Relaxed structures: Mo2Si

In Mo2Si, one Mo atom in 16 was replaced by Cr, Nb or Ta. All runs used one cell of 24 atoms, in which the atoms and the lattice relaxed.

Mo2Si (I4/mcm), relaxed in BEEF-vdW (VASP):
{"group": "I4/mcm", "cell": {"a": 5.963, "c": 4.944}, "sites": [["Mo", "8h", 0.1576, 0.3424, 0], ["Si", "4a", 0, 0, 0.25]]}

Mo2Si (I4/mcm), relaxed in HSE06 (our DFT code):
{"group": "I4/mcm", "cell": {"a": 5.9, "c": 4.904}, "sites": [["Mo", "8h", 0.1583, 0.3417, 0], ["Si", "4a", 0, 0, 0.25]]}

Cr substituting for Mo in Mo2Si (I4/mcm), 1 in 16, relaxed in r2SCAN (our DFT code):
{"group": "Imm2", "cell": {"a": 8.343, "b": 9.812, "c": 8.371}, "sites": [["Cr", "2b", 0, 0.5, 0.1555], ["Mo", "2a", 0, 0, 0.1578], ["Mo", "2a", 0, 0, 0.8405], ["Mo", "2b", 0, 0.5, 0.8558], ["Mo", "4c", 0.1577, 0, 0.4999], ["Mo", "4c", 0.1581, 0.5, 0.4998], ["Mo", "4d", 0, 0.2492, 0.6595], ["Mo", "4d", 0, 0.2509, 0.341], ["Mo", "8e", 0.1573, 0.2491, 0.9993], ["Si", "8e", 0.245, 0.3767, 0.2476], ["Si", "8e", 0.2486, 0.3751, 0.7506]]}

Cr substituting for Mo in Mo2Si (I4/mcm), 1 in 16, relaxed in PBEsol (our DFT code):
{"group": "Imm2", "cell": {"a": 8.309, "b": 9.767, "c": 8.336}, "sites": [["Cr", "2b", 0, 0.5, 0.155], ["Mo", "2a", 0, 0, 0.1571], ["Mo", "2a", 0, 0, 0.8412], ["Mo", "2b", 0, 0.5, 0.8554], ["Mo", "4c", 0.157, 0, 0.4999], ["Mo", "4c", 0.1572, 0.5, 0.5], ["Mo", "4d", 0, 0.2492, 0.6588], ["Mo", "4d", 0, 0.251, 0.3419], ["Mo", "8e", 0.1567, 0.2491, 0.9993], ["Si", "8e", 0.2451, 0.3767, 0.2477], ["Si", "8e", 0.2488, 0.3751, 0.7506]]}

Cr substituting for Mo in Mo2Si (I4/mcm), 1 in 16, relaxed in BEEF-vdW (VASP):
{"group": "Imm2", "cell": {"a": 8.39, "b": 9.858, "c": 8.415}, "sites": [["Cr", "2b", 0, 0.5, 0.1559], ["Mo", "2a", 0, 0, 0.1574], ["Mo", "2a", 0, 0, 0.8409], ["Mo", "2b", 0, 0.5, 0.8546], ["Mo", "4c", 0.1573, 0, 0.4999], ["Mo", "4c", 0.1576, 0.5, 0.5], ["Mo", "4d", 0, 0.2492, 0.6591], ["Mo", "4d", 0, 0.2511, 0.3414], ["Mo", "8e", 0.157, 0.2492, 0.9994], ["Si", "8e", 0.2451, 0.3768, 0.2477], ["Si", "8e", 0.2488, 0.3751, 0.7506]]}

Cr substituting for Mo in Mo2Si (I4/mcm), 1 in 16, relaxed in HSE06 (our DFT code):
{"group": "Imm2", "cell": {"a": 8.287, "b": 9.779, "c": 8.338}, "sites": [["Cr", "2b", 0, 0.5, 0.1547], ["Mo", "2a", 0, 0, 0.1577], ["Mo", "2a", 0, 0, 0.8395], ["Mo", "2b", 0, 0.5, 0.8606], ["Mo", "4c", 0.1582, 0, 0.5001], ["Mo", "4c", 0.1594, 0.5, 0.4991], ["Mo", "4d", 0, 0.2483, 0.6601], ["Mo", "4d", 0, 0.2491, 0.3409], ["Mo", "8e", 0.1576, 0.2487, 0.999], ["Si", "8e", 0.2437, 0.3767, 0.247], ["Si", "8e", 0.2477, 0.3754, 0.7507]]}

Nb substituting for Mo in Mo2Si (I4/mcm), 1 in 16, relaxed in r2SCAN (our DFT code):
{"group": "Imm2", "cell": {"a": 8.416, "b": 9.879, "c": 8.393}, "sites": [["Mo", "2a", 0, 0, 0.1587], ["Mo", "2a", 0, 0, 0.8429], ["Mo", "2b", 0, 0.5, 0.8315], ["Mo", "4c", 0.1576, 0, 0.5012], ["Mo", "4c", 0.1586, 0.5, 0.4995], ["Mo", "4d", 0, 0.2511, 0.6577], ["Mo", "4d", 0, 0.2516, 0.3426], ["Mo", "8e", 0.1591, 0.249, 0.0008], ["Nb", "2b", 0, 0.5, 0.1549], ["Si", "8e", 0.2467, 0.126, 0.7507], ["Si", "8e", 0.2489, 0.1248, 0.2509]]}

Nb substituting for Mo in Mo2Si (I4/mcm), 1 in 16, relaxed in PBEsol (our DFT code):
{"group": "Imm2", "cell": {"a": 8.378, "b": 9.833, "c": 8.355}, "sites": [["Mo", "2a", 0, 0, 0.1581], ["Mo", "2a", 0, 0, 0.8435], ["Mo", "2b", 0, 0.5, 0.8329], ["Mo", "4c", 0.1569, 0, 0.5011], ["Mo", "4c", 0.1578, 0.5, 0.4996], ["Mo", "4d", 0, 0.2508, 0.6571], ["Mo", "4d", 0, 0.2511, 0.3432], ["Mo", "8e", 0.1583, 0.249, 0.0007], ["Nb", "2b", 0, 0.5, 0.1545], ["Si", "8e", 0.2471, 0.1259, 0.7507], ["Si", "8e", 0.249, 0.1248, 0.2508]]}

Nb substituting for Mo in Mo2Si (I4/mcm), 1 in 16, relaxed in BEEF-vdW (VASP):
{"group": "Imm2", "cell": {"a": 8.458, "b": 9.923, "c": 8.437}, "sites": [["Mo", "2a", 0, 0, 0.1583], ["Mo", "2a", 0, 0, 0.8432], ["Mo", "2b", 0, 0.5, 0.8327], ["Mo", "4c", 0.1574, 0, 0.5012], ["Mo", "4c", 0.1581, 0.5, 0.4995], ["Mo", "4d", 0, 0.2509, 0.6574], ["Mo", "4d", 0, 0.2512, 0.3429], ["Mo", "8e", 0.1587, 0.2491, 0.0007], ["Nb", "2b", 0, 0.5, 0.1551], ["Si", "8e", 0.2471, 0.1259, 0.7507], ["Si", "8e", 0.249, 0.1248, 0.2508]]}

Nb substituting for Mo in Mo2Si (I4/mcm), 1 in 16, relaxed in HSE06 (our DFT code):
{"group": "Imm2", "cell": {"a": 8.373, "b": 9.843, "c": 8.351}, "sites": [["Mo", "2a", 0, 0, 0.1591], ["Mo", "2a", 0, 0, 0.8428], ["Mo", "2b", 0, 0.5, 0.8295], ["Mo", "4c", 0.1577, 0, 0.5015], ["Mo", "4c", 0.1588, 0.5, 0.4995], ["Mo", "4d", 0, 0.2519, 0.658], ["Mo", "4d", 0, 0.2527, 0.3425], ["Mo", "8e", 0.1599, 0.2481, 0.001], ["Nb", "2b", 0, 0.5, 0.1549], ["Si", "8e", 0.2463, 0.126, 0.7503], ["Si", "8e", 0.2483, 0.1248, 0.2514]]}

Ta substituting for Mo in Mo2Si (I4/mcm), 1 in 16, relaxed in r2SCAN (our DFT code):
{"group": "Imm2", "cell": {"a": 8.413, "b": 9.874, "c": 8.394}, "sites": [["Mo", "2a", 0, 0, 0.1589], ["Mo", "2a", 0, 0, 0.8431], ["Mo", "2b", 0, 0.5, 0.8307], ["Mo", "4c", 0.1584, 0, 0.5015], ["Mo", "4c", 0.1586, 0.5, 0.4992], ["Mo", "4d", 0, 0.2514, 0.6577], ["Mo", "4d", 0, 0.2526, 0.3422], ["Mo", "8e", 0.1591, 0.2495, 0.0011], ["Si", "8e", 0.2462, 0.126, 0.7511], ["Si", "8e", 0.2486, 0.1248, 0.2508], ["Ta", "2b", 0, 0.5, 0.1542]]}

Ta substituting for Mo in Mo2Si (I4/mcm), 1 in 16, relaxed in PBEsol (our DFT code):
{"group": "Imm2", "cell": {"a": 8.377, "b": 9.83, "c": 8.356}, "sites": [["Mo", "2a", 0, 0, 0.1583], ["Mo", "2a", 0, 0, 0.8436], ["Mo", "2b", 0, 0.5, 0.8315], ["Mo", "4c", 0.1577, 0, 0.5014], ["Mo", "4c", 0.1579, 0.5, 0.4994], ["Mo", "4d", 0, 0.2511, 0.657], ["Mo", "4d", 0, 0.2522, 0.3428], ["Mo", "8e", 0.1584, 0.2495, 0.001], ["Si", "8e", 0.2465, 0.126, 0.7511], ["Si", "8e", 0.2488, 0.1248, 0.2507], ["Ta", "2b", 0, 0.5, 0.1537]]}

Ta substituting for Mo in Mo2Si (I4/mcm), 1 in 16, relaxed in BEEF-vdW (VASP):
{"group": "Imm2", "cell": {"a": 8.457, "b": 9.92, "c": 8.438}, "sites": [["Mo", "2a", 0, 0, 0.1585], ["Mo", "2a", 0, 0, 0.8434], ["Mo", "2b", 0, 0.5, 0.8314], ["Mo", "4c", 0.1582, 0, 0.5015], ["Mo", "4c", 0.1583, 0.5, 0.4993], ["Mo", "4d", 0, 0.2511, 0.6573], ["Mo", "4d", 0, 0.2523, 0.3425], ["Mo", "8e", 0.1588, 0.2495, 0.0011], ["Si", "8e", 0.2464, 0.126, 0.7511], ["Si", "8e", 0.2487, 0.1248, 0.2507], ["Ta", "2b", 0, 0.5, 0.1542]]}

Ta substituting for Mo in Mo2Si (I4/mcm), 1 in 16, relaxed in HSE06 (our DFT code):
{"group": "Imm2", "cell": {"a": 8.372, "b": 9.84, "c": 8.353}, "sites": [["Mo", "2a", 0, 0, 0.1593], ["Mo", "2a", 0, 0, 0.843], ["Mo", "2b", 0, 0.5, 0.8282], ["Mo", "4c", 0.1583, 0, 0.5019], ["Mo", "4c", 0.1588, 0.5, 0.4992], ["Mo", "4d", 0, 0.2525, 0.6579], ["Mo", "4d", 0, 0.2539, 0.3422], ["Mo", "8e", 0.16, 0.2485, 0.0013], ["Si", "8e", 0.2455, 0.1261, 0.7507], ["Si", "8e", 0.2479, 0.1247, 0.2513], ["Ta", "2b", 0, 0.5, 0.1537]]}
